Crystal record: Sc2TiRh3 (Cmmm)

Sc2TiRh3 was derived from Sc2TiPd3 (Cmmm) by replacing Pd by Rh.

Structure relaxed by r2SCAN in our DFT code. Relaxed separately: the hybrid HSE06 (our DFT code), PBEsol (our DFT code) and the machine-learned potential MACE-MPA-0.

Computing times, on virtual CPUs of a shared AMD EPYC server
Method | k-points | One run
r2SCAN (our DFT code) | 8×8×11 | 72 s on 1 CPU
r2SCAN (GPAW) | 8×8×11 | not given
PBEsol (our DFT code) | 8×8×11 | 49 s on 1 CPU
rMS-RPBEl (VASP) | 8×8×11 | not given
r2SCAN (our DFT code, second run) | 8×8×11 | 30 s on 1 CPU
HSE03 (our DFT code) | 7×7×9 | 40 s on 6 CPUs
HSE06 (our DFT code) | 7×7×9 | 43 s on 6 CPUs
MACE-MPA-0 | n/a | under 1 s on 1 CPU
PBEsol+DMFT (w2dynamics) | 12×8×8 | not given
One run is the wall time to compute the 6-atom cell from scratch, at fixed geometry with those k-points, plus any analysis of its bands, orbitals and charges, which differs between methods. DMFT's k-points and times are for primitive cells, which can have fewer atoms, and one run covers its bands and all the iterations of its loop.

HSE06 tends to make a metal's bands too wide and its moments too large, so a GGA is often nearer to measurement. The density of states is a broadened average over interpolated bands, and can be 20% or more from the value at the Fermi level itself.

The crystal is orthorhombic (Cmmm). Its primitive cell in extended XYZ format, in Å:
6
Lattice="2.2638 -6.7756 0 2.2638 6.7756 0 0 0 3.1251" pbc="T T T"
Sc 2.264 -2.257 0
Sc 2.264 2.257 0
Ti 0 0 0
Rh 2.264 0 1.563
Rh 2.264 -4.639 1.563
Rh 2.264 4.639 1.563

Property | Method and value
Formation energy (eV/atom) | r2SCAN gives −0.980, HSE06 gives −1.131, PBEsol gives −0.902, MACE-MPA-0 gives −0.932
Volume per atom (Å³) | r2SCAN gives 15.98, HSE06 gives 15.92, PBEsol gives 15.60, MACE-MPA-0 gives 16.19
Bulk modulus (GPa) | PBEsol gives 164, MACE-MPA-0 gives 145
Density of states at E_F (states/eV per atom) | r2SCAN gives 0.70, HSE06 gives 0.50, PBEsol gives 0.74
Highest phonon at Γ (cm⁻¹) | PBEsol gives 261, MACE-MPA-0 gives 231

It has no band gap in r2SCAN, and the states at the Fermi level are mainly Rh d and Ti d. It has none in HSE03 or HSE06 either. Dynamical mean-field theory (PBEsol+DMFT in w2dynamics; U = 4.5 eV and J = 0.67 eV on Rh d; U = 3.7 eV and J = 0.57 eV on Ti d) describes the paramagnet at 600 K. Such results depend on U and J. The paramagnet is a Fermi liquid. It has a mass enhancement of 1.1 and no large unscreened d moment.

At 0 K, MACE-MPA-0 finds no imaginary vibration in a supercell of 24 atoms.